Relaxed structures: Ni3P

A uniaxial stress strained Ni3P along [001]. Positive strain is tensile. The atoms and the rest of the lattice relaxed, so that the only stress is the imposed one.

Ni3P (I-4), relaxed in r2SCAN (VASP):
{"group": "I-4", "cell": {"a": 8.868, "c": 4.326}, "sites": [["Ni", "8g", 0.0328, 0.6344, 0.9765], ["Ni", "8g", 0.0766, 0.1118, 0.7583], ["Ni", "8g", 0.1675, 0.2205, 0.2449], ["P", "8g", 0.0488, 0.7149, 0.4808]]}

Ni3P (I-4), relaxed in PBEsol (VASP):
{"group": "I-4", "cell": {"a": 8.841, "c": 4.319}, "sites": [["Ni", "8g", 0.0326, 0.6344, 0.976], ["Ni", "8g", 0.0766, 0.1121, 0.7587], ["Ni", "8g", 0.1684, 0.2205, 0.2448], ["P", "8g", 0.0484, 0.7145, 0.4798]]}

Ni3P (I-4), -2.4% uniaxial strain along [001], relaxed in r2SCAN (VASP):
{"group": "I-4", "cell": {"a": 8.954, "c": 4.221}, "sites": [["Ni", "8g", 0.0322, 0.633, 0.9791], ["Ni", "8g", 0.0746, 0.1109, 0.7569], ["Ni", "8g", 0.1687, 0.2215, 0.2442], ["P", "8g", 0.0485, 0.7163, 0.4806]]}

Ni3P (I-4), -2.4% uniaxial strain along [001], relaxed in PBEsol (VASP):
{"group": "I-4", "cell": {"a": 8.925, "c": 4.216}, "sites": [["Ni", "8g", 0.032, 0.633, 0.9784], ["Ni", "8g", 0.0748, 0.1112, 0.7576], ["Ni", "8g", 0.1697, 0.2215, 0.2442], ["P", "8g", 0.0479, 0.7159, 0.4797]]}

Ni3P (I-4), -1.2% uniaxial strain along [001], relaxed in r2SCAN (VASP):
{"group": "I-4", "cell": {"a": 8.911, "c": 4.273}, "sites": [["Ni", "8g", 0.0324, 0.6337, 0.9779], ["Ni", "8g", 0.0756, 0.1113, 0.7576], ["Ni", "8g", 0.1682, 0.2209, 0.2446], ["P", "8g", 0.0486, 0.7156, 0.4807]]}

Ni3P (I-4), -1.2% uniaxial strain along [001], relaxed in PBEsol (VASP):
{"group": "I-4", "cell": {"a": 8.882, "c": 4.267}, "sites": [["Ni", "8g", 0.0323, 0.6337, 0.9773], ["Ni", "8g", 0.0757, 0.1116, 0.7582], ["Ni", "8g", 0.1692, 0.221, 0.2445], ["P", "8g", 0.0481, 0.7152, 0.4798]]}

Ni3P (I-4), +1.2% uniaxial strain along [001], relaxed in r2SCAN (VASP):
{"group": "I-4", "cell": {"a": 8.829, "c": 4.377}, "sites": [["Ni", "8g", 0.0332, 0.635, 0.9748], ["Ni", "8g", 0.0775, 0.1122, 0.759], ["Ni", "8g", 0.1666, 0.2201, 0.2452], ["P", "8g", 0.0492, 0.7143, 0.481]]}

Ni3P (I-4), +1.2% uniaxial strain along [001], relaxed in PBEsol (VASP):
{"group": "I-4", "cell": {"a": 8.801, "c": 4.371}, "sites": [["Ni", "8g", 0.0331, 0.6351, 0.9743], ["Ni", "8g", 0.0774, 0.1126, 0.7592], ["Ni", "8g", 0.1675, 0.2201, 0.245], ["P", "8g", 0.0488, 0.7139, 0.4799]]}

Ni3P (I-4), +2.4% uniaxial strain along [001], relaxed in r2SCAN (VASP):
{"group": "I-4", "cell": {"a": 8.79, "c": 4.428}, "sites": [["Ni", "8g", 0.0338, 0.6357, 0.9727], ["Ni", "8g", 0.0783, 0.1127, 0.7596], ["Ni", "8g", 0.1655, 0.2197, 0.2453], ["P", "8g", 0.0498, 0.7137, 0.4812]]}

Ni3P (I-4), +2.4% uniaxial strain along [001], relaxed in PBEsol (VASP):
{"group": "I-4", "cell": {"a": 8.763, "c": 4.423}, "sites": [["Ni", "8g", 0.0337, 0.6357, 0.9724], ["Ni", "8g", 0.0782, 0.1131, 0.7597], ["Ni", "8g", 0.1664, 0.2197, 0.2451], ["P", "8g", 0.0494, 0.7133, 0.4801]]}

Ni3P (I-4), +2.4% uniaxial strain along [001], other dimensions held, relaxed in r2SCAN (VASP):
{"group": "I-4", "cell": {"a": 8.867, "c": 4.428}, "sites": [["Ni", "8g", 0.0335, 0.6352, 0.9733], ["Ni", "8g", 0.078, 0.1126, 0.7586], ["Ni", "8g", 0.1655, 0.2201, 0.2459], ["P", "8g", 0.0498, 0.7141, 0.4813]]}

Ni3P (I-4), +2.4% uniaxial strain along [001], other dimensions held, relaxed in PBEsol (VASP):
{"group": "I-4", "cell": {"a": 8.841, "c": 4.423}, "sites": [["Ni", "8g", 0.0335, 0.1352, 0.2231], ["Ni", "8g", 0.0779, 0.613, 0.0087], ["Ni", "8g", 0.1665, 0.7201, 0.4956], ["P", "8g", 0.0494, 0.2136, 0.7302]]}
